PtTe5 (P2/m)

The starting structure is a calculated one from the Alexandria database (agm005546763).

How was it computed?
The geometry is from r2SCAN (our DFT code, 500 eV cutoff) under symmetry constraints. Single-point runs followed with the hybrid HSE06 (our DFT code). Values from PBEsol (our DFT code) and the machine-learned potential SevenNet-l3i5 follow a separate relaxation.

Computing times, on virtual CPUs of a shared AMD EPYC server
Method | k-points | One run
r2SCAN (our DFT code) | 7×8×4 | 83 s on 1 CPU
r2SCAN (VASP) | 7×8×4 | not given
PBEsol (our DFT code) | 7×8×4 | 52 s on 1 CPU
r2SCAN+SOC (our DFT code) | 7×8×4 | 2.1 min on 2 CPUs
HSE06 (our DFT code) | 7×8×4 | 1.7 min on 6 CPUs
HISS (our DFT code) | 7×8×4 | 88 s on 6 CPUs
SevenNet-l3i5 | n/a | under 1 s on 1 CPU
One run is the wall time to compute the 6-atom cell from scratch, at fixed geometry with those k-points, plus any analysis of its bands, orbitals and charges, which differs between methods.

HSE06 tends to make a metal's bands too wide and its moments too large, so a GGA is often nearer to measurement. The density of states is a broadened average over interpolated bands, and can be 20% or more from the value at the Fermi level itself.

Where are the atoms?
The crystal is monoclinic, P2/m (No. 10), with a = 5.209 Å, b = 4.130 Å, c = 8.404 Å, β = 90.6°. Its sites are Te 1f (0, 1/2, 1/2), 2m (0.249, 0, 0.286), 2n (0.709, 1/2, 0.111); Pt 1a (0, 0, 0).

What does the calculation predict?
Formation energy (eV/atom): r2SCAN gives −0.172, PBEsol gives −0.182, SevenNet-l3i5 gives −0.188
Volume per atom (Å³): r2SCAN gives 30.13, PBEsol gives 28.23, SevenNet-l3i5 gives 29.73
Bulk modulus (GPa): PBEsol gives 45, SevenNet-l3i5 gives 24
Density of states at E_F (states/eV per atom): r2SCAN gives 0.22, HSE06 gives 0.13, PBEsol gives 0.31
Shear modulus (GPa): PBEsol gives 24, SevenNet-l3i5 gives 13
Debye temperature from elasticity (K): PBEsol gives 187, SevenNet-l3i5 gives 137
Highest phonon at Γ (cm⁻¹): PBEsol gives 164, SevenNet-l3i5 gives 136

It has no band gap in r2SCAN, and the states at the Fermi level are mainly Te p. It has none in HSE06 or HISS either.

What is known of its stability?
At 0 K, PBEsol finds no imaginary vibration at the zone centre, though SevenNet-l3i5 finds a vibration that is very soft or unstable.